Computed properties of SnSb2O6 (R3)

The starting structure is that of SnP2S6 (R3), with P replaced by Sb and S replaced by O.

Our DFT code relaxed the cell in PBE+D3(BJ), with our DFT code's soft PAW datasets, plane waves to 420 eV, Gaussian smearing of 0.02 eV. That geometry also served for the hybrid HSE06@PBE (GPAW). A copy was also relaxed with the machine-learned potential MACE-MPA-0+D3(BJ).

Computing times, on virtual CPUs of a shared Intel Xeon (Granite Rapids) server
Method | k-points | One run
PBE+D3(BJ) (our DFT code) | 5×5×5 | 44 s on 1 CPU
r2SCAN+rVV10 (VASP) | 5×5×5 | not given
HSE06@PBE (GPAW) | 3×3×3 | not given
MACE-MPA-0+D3(BJ) | n/a | under 1 s on 1 CPU
One run is the wall time to compute the 9-atom cell from scratch, at fixed geometry with those k-points, plus any analysis of its bands, orbitals and charges, which differs between methods.

In PBE+D3(BJ), the valence edge lies off the points of symmetry and was only roughly located, which at times puts the hole mass 10% or more off.

The crystal is trigonal (R3). Its primitive cell in POSCAR format:
SnSb2O6
1.0
-2.8174 4.8798 0
-5.6348 0 0
2.8174 -1.6266 4.9124
O Sn Sb
6 1 2
Direct
0.2899 0.6036 0.7181
0.8245 0.2899 0.7181
0.6036 0.8245 0.7181
0.6482 0.4291 0.1819
0.1045 0.6482 0.1819
0.4291 0.1045 0.1819
0.681 0.681 0.0431
0.2701 0.2701 0.8103
0.483 0.483 0.4489

Sn has 6 O at 2.06 to 2.20 Å; Sb has 6 O at 2.01 to 2.39 Å.

At 0 K, PBE+D3(BJ) finds no imaginary vibration at the zone centre, though MACE-MPA-0+D3(BJ) finds almost no stiffness against one strain.

Band gap (eV): PBE+D3(BJ) gives 1.35, HSE06@PBE gives 2.27
Formation energy (eV/atom): PBE+D3(BJ) gives −1.242, MACE-MPA-0+D3(BJ) gives −1.457
Volume per atom (Å³): PBE+D3(BJ) gives 15.01, MACE-MPA-0+D3(BJ) gives 15.02
Bulk modulus (GPa): PBE+D3(BJ) gives 47
Harmonic-mean electron mass (m_e): PBE+D3(BJ) gives 1.297
Harmonic-mean hole mass (m_e): PBE+D3(BJ) gives 2.46

In PBE+D3(BJ) the gap is indirect; the valence edge is mainly O p and Sb s; the conduction edge is mainly O p and Sn s.